Computed properties of BiSc5Se6Te3 (P3m1)

BiSc5Se6Te3 was built from BiSb5Se6Te3 (P3m1; itself made from Sb2Se2Te by substitution) by replacing Sb by Sc.

Method
Structure relaxed by HSE06+D3 in the program VASP. Also run on that structure: r2SCAN (VASP). Relaxed separately: r2SCAN+D3(BJ) (VASP).

Computing times, on virtual CPUs of a shared Intel Xeon server
Method | k-points | One run
HSE06+D3 (VASP) | 4×4×1 | 25 min on 16 CPUs
r2SCAN+D3(BJ) (VASP) | 10×10×1 | 3.8 min on 6 CPUs
r2SCAN (VASP) | 10×10×1 | 29 min on 4 CPUs
TM (VASP) | 10×10×1 | 8.1 min on 4 CPUs
One run is the wall time to compute the 15-atom cell from scratch, at fixed geometry with those k-points, plus any analysis of its bands, orbitals and charges, which differs between methods. Semilocal runs correct the energies, forces and stresses of HSE06+D3 (VASP) for a coarse k-mesh, and a single run's time leaves them out.

Spin-orbit coupling is left out of the properties listed below, though the crystal holds Bi and Te. HSE06+D3 (VASP): In tests on layered crystals, this functional mostly had a layer's own lattice within 1%, but put the layers 2 to 3% too far apart. The HSE06+D3 k-mesh is coarse, which can put its gap about 0.05 eV off.

Properties
Property | Method and value
Band gap (eV) | HSE06+D3 gives 1.45, r2SCAN+D3(BJ) gives 0.97, r2SCAN gives 1.04
Formation energy (eV/atom) | r2SCAN+D3(BJ) gives −1.496
Volume per atom (Å³) | HSE06+D3 gives 27.48, r2SCAN+D3(BJ) gives 27.04
Harmonic-mean electron mass (m_e) | r2SCAN+D3(BJ) gives 1.132
Harmonic-mean hole mass (m_e) | r2SCAN+D3(BJ) gives 0.38

In HSE06+D3 the gap is indirect; the valence edge is mainly Te p; the conduction edge is mainly Sc d. Rev-vdW-DF2 in the program VASP disagrees on the band gap, giving 0.57 eV.

Structure
The crystal is trigonal (P3m1). Its primitive cell in fractional coordinates:
a, b, c = 4.013, 4.013, 29.553 Å; α, β, γ = 90°, 90°, 120°
Se 0 0 0.2282
Se 0 0 0.7731
Se 0.6667 0.3333 0.557
Se 0.6667 0.3333 0.1206
Se 0.3333 0.6667 0.8855
Se 0.3333 0.6667 0.4442
Sc 0 0 0.5986
Sc 0 0 0.4031
Sc 0.6667 0.3333 0.927
Sc 0.6667 0.3333 0.732
Sc 0.3333 0.6667 0.2698
Te 0 0 0.9923
Te 0.6667 0.3333 0.3362
Te 0.3333 0.6667 0.665
Bi 0.3333 0.6667 0.0675